Relaxed structures: In3GaPAs3

One point defect at a time was put into In3GaPAs3: As-on-P antisite; In-on-P antisite. The perfect cell has 32 atoms. Its lattice was held, and the atoms relaxed.

In3GaPAs3 (R3m), relaxed in PBE (VASP):
{"group": "R3m", "cell": {"a": 4.261, "c": 41.862}, "sites": [["As", "3a", 0, 0, 0.0014], ["As", "3a", 0, 0, 0.2482], ["As", "3a", 0, 0, 0.7544], ["Ga", "3a", 0, 0, 0.8139], ["In", "3a", 0, 0, 0.0651], ["In", "3a", 0, 0, 0.3118], ["In", "3a", 0, 0, 0.5585], ["P", "3a", 0, 0, 0.4967]]}

A neutral As-on-P antisite in In3GaPAs3 (R3m), 32-atom cell, relaxed in PBE (VASP):
{"group": "R3m", "cell": {"a": 8.521, "c": 41.862}, "sites": [["As", "3a", 0, 0, 0.2457], ["As", "3a", 0, 0, 0.5034], ["As", "3a", 0, 0, 0.7517], ["As", "3a", 0, 0, 0.9989], ["As", "9b", 0.0001, 0.5, 0.9986], ["As", "9b", 0.0016, 0.5008, 0.7516], ["As", "9b", 0.1675, 0.3349, 0.5792], ["Ga", "3a", 0, 0, 0.1864], ["Ga", "9b", 0.1704, 0.3408, 0.5198], ["In", "3a", 0, 0, 0.44], ["In", "3a", 0, 0, 0.688], ["In", "3a", 0, 0, 0.9356], ["In", "9b", 0.0002, 0.5001, 0.6881], ["In", "9b", 0.0006, 0.5003, 0.4415], ["In", "9b", 0.1669, 0.3338, 0.2682], ["P", "9b", 0.0007, 0.5004, 0.5033]]}

A neutral In-on-P antisite in In3GaPAs3 (R3m), 32-atom cell, spin-polarized, relaxed in PBE (VASP):
{"group": "R3m", "cell": {"a": 8.521, "c": 41.862}, "sites": [["As", "3a", 0, 0, 0.2461], ["As", "3a", 0, 0, 0.7516], ["As", "3a", 0, 0, 0.9999], ["As", "9b", 0.0051, 0.5025, 0.7513], ["As", "9b", 0.1668, 0.3335, 0.3317], ["As", "9b", 0.1693, 0.3385, 0.579], ["Ga", "3a", 0, 0, 0.1869], ["Ga", "9b", 0.1775, 0.355, 0.5196], ["In", "3a", 0, 0, 0.4371], ["In", "3a", 0, 0, 0.5053], ["In", "3a", 0, 0, 0.6879], ["In", "3a", 0, 0, 0.9373], ["In", "9b", 0.0022, 0.5011, 0.4417], ["In", "9b", 0.1671, 0.3342, 0.0212], ["In", "9b", 0.1675, 0.3351, 0.2679], ["P", "9b", 0.002, 0.501, 0.5035]]}
